Crystal record: ScPtRhIn (F-43m)

ScPtRhIn was derived from ScPtPdIn (F-43m) by replacing Pd by Rh.

The geometry is from r2SCAN (our DFT code, 500 eV cutoff) under symmetry constraints. Values from the hybrid HSE06 (our DFT code) follow a separate relaxation.

Computing times, on virtual CPUs of a shared AMD EPYC server
Method | k-points | One run
r2SCAN (our DFT code) | 10×10×10 | 29 s on 1 CPU
SCAN (VASP) | 10×10×10 | not given
HSE12 (our DFT code) | 8×8×8 | 44 s on 4 CPUs
HSE06 (our DFT code) | 8×8×8 | 42 s on 4 CPUs
PBEsol+DMFT (w2dynamics) | 16×16×16 | not given
One run is the wall time to compute the 4-atom cell from scratch, at fixed geometry with those k-points, plus any analysis of its bands, orbitals and charges, which differs between methods. DMFT's k-points and times are for primitive cells, which can have fewer atoms, and one run covers its bands and all the iterations of its loop.

A machine-learned potential finds that this structure, once disturbed, distorts and gains at least 24 meV per atom. The plasma energy is the unscreened one, from the bands' slopes on the Fermi surface, which was sampled on a fine grid of its own, and not on the k-mesh. It is not the plasmon's energy, which is shifted by transitions between bands. Among metals that have been measured, Drude fits to optical data mostly come within 10% of such values for simple and noble metals. They are up to about 40% lower for transition metals and their compounds, and lower still for strongly correlated ones. Spin-orbit coupling can matter with Pt: in tests on metals with 5d elements, it lowered the plasma energy by 5% typically and 17% at most. The product ρλ of resistivity and mean free path follows from the Fermi surface alone, which was sampled on a fine grid of its own, and not on the k-mesh. It assumes one mean free path λ for all electrons, and gives neither ρ nor λ by itself. The smaller it is, the less resistivity a thin film's or wire's surfaces add. As a guide to real films it is rough: among metals that have been measured, fits to resistivity against thickness match it for some, and are larger for most, at times tenfold. Spin-orbit coupling can matter with Pt: in tests on W and Pt, it raised ρλ by 10 to 25%. HSE06 tends to make a metal's bands too wide and its moments too large, so a GGA is often nearer to measurement.

Property | r2SCAN | HSE06
Formation energy (eV/atom) | −0.947 | −1.056
Volume per atom (Å³) | 16.93 | 16.89
Drude plasma energy (mean over directions), in eV | 5.83 | n/a
Resistivity times mean free path, ρλ (mean over directions), in 10⁻¹⁶ Ω m² | 8.7 | n/a

It has no band gap in r2SCAN. It has none in HSE12 or HSE06 either. Dynamical mean-field theory (PBEsol+DMFT in w2dynamics; U = 4.5 eV and J = 0.67 eV on Rh d) describes the paramagnet at 600 K. Such results depend on U and J. The paramagnet is a Fermi liquid. It has a mass enhancement of 1.1 and no large unscreened d moment.

At 0 K, r2SCAN finds no imaginary vibration at the zone centre, though PBEsol in our DFT code finds it unstable against strain.

data_ScPtRhIn
_symmetry_space_group_name_H-M 'F-43m'
_symmetry_Int_Tables_number 216
_cell_length_a 6.471
_cell_length_b 6.471
_cell_length_c 6.471
_cell_angle_alpha 90
_cell_angle_beta 90
_cell_angle_gamma 90
loop_
_atom_site_label
_atom_site_fract_x
_atom_site_fract_y
_atom_site_fract_z
Sc1 0 0 0
Rh1 0.25 0.25 0.25
In1 0 0 0.5
Pt1 0.25 0.25 0.75